Orthorhombic La2Fe3Ge5 from first principles

The starting structure is that of Ce2Co3Ge5 (Ima2), with Co replaced by Fe, and Ce replaced by La.

VASP relaxed the atoms and the lattice in PBE, with PBE PAW potentials (Fe_pv, Ge_d, La), a 520 eV cutoff, Gaussian smearing of 0.1 eV and 5×5×5 k-points along the computed cell's own vectors. The spins are collinear and spin–orbit coupling is left out, so no moment has an orbital part. An atom's moment is the part within a sphere round it, so the atoms' moments needn't add up to the cell's. In a test, such moments on V to Ni lay typically 0.2 to 0.4 μB from measured ordered moments. In a test, a search of spin orders like the one below ended with antiparallel spins for three in four known antiferromagnets, and with parallel ones for seven in eight ferromagnets.

Computing times, on virtual CPUs of a shared Intel Xeon server
Method | k-points | Work | Runs | Total CPU time
PBE (VASP) | 5×5×5 | 1 cell of 20 atoms, relaxed | 5 | 13 h
A total includes any relaxation, mostly from another method's geometry, and further runs for band edges, spin states, other properties or references, whose cells and meshes can differ.

The PBE formation energy is against the pure elements, each relaxed by the same method, and has no fitted corrections. In a test on known compounds, such values lay typically 0.05 eV per atom from measured enthalpies, and over 0.18 in one case of ten. It doesn't show whether the crystal is stable against other compounds.

The crystal is orthorhombic (Ibam). Its 20-atom cell in fractional coordinates:
a, b, c = 8.456, 8.456, 8.456 Å; α, β, γ = 139.62°, 85.67°, 108.29°
Fe 0.75 0.25 0.5
Fe 0.75 0.75 0
Fe 0.0135 0.405 0.1085
Fe 0.4865 0.5949 0.3915
Fe 0.2034 0.0949 0.6085
Fe 0.2965 0.905 0.8915
Ge 0.25 0.75 0.5
Ge 0.25 0.25 0
Ge 0.972 0.25 0.722
Ge 0.528 0.25 0.278
Ge 0.528 0.75 0.778
Ge 0.972 0.75 0.222
Ge 0.8224 0.1691 0.1534
Ge 0.6775 0.8309 0.3466
Ge 0.4842 0.3309 0.6534
Ge 0.0157 0.6691 0.8466
La 0.6193 0.2342 0.885
La 0.8806 0.7657 0.615
La 0.1507 0.2657 0.385
La 0.3492 0.7342 0.115

Spin moments in μB, in the same order of atoms:
PBE: 2.08 2.08 0.97 0.97 0.97 0.97 −0.04 −0.04 −0.03 −0.03 −0.03 −0.03 −0.05 −0.05 −0.05 −0.05 −0.06 −0.06 −0.06 −0.06

Property | Method and value
Net spin moment of the 20-atom cell | PBE gives 6.97 μB
Formation energy | PBE gives −0.459 eV/atom
Volume | PBE gives 17.93 Å³ per atom

In PBE the state given has parallel spins, and no gap or one of under 0.1 eV. Its spins started with sizes of 3 μB on Fe. The crystal was first relaxed from a start with parallel spins, and two other patterns of signs were then tried at that geometry. The first state is the one given. The nearest other had antiparallel spins that don't cancel, with a net moment of 0.29 μB for this cell, and lay 2 meV per atom of Fe above it. So small a difference leaves the true order open. The relaxation kept the symmetry of the atoms and their starting spins. Any distortions of under 0.02 Å were then averaged out. The crystal started in the space group Ima2 and ended in Ibam.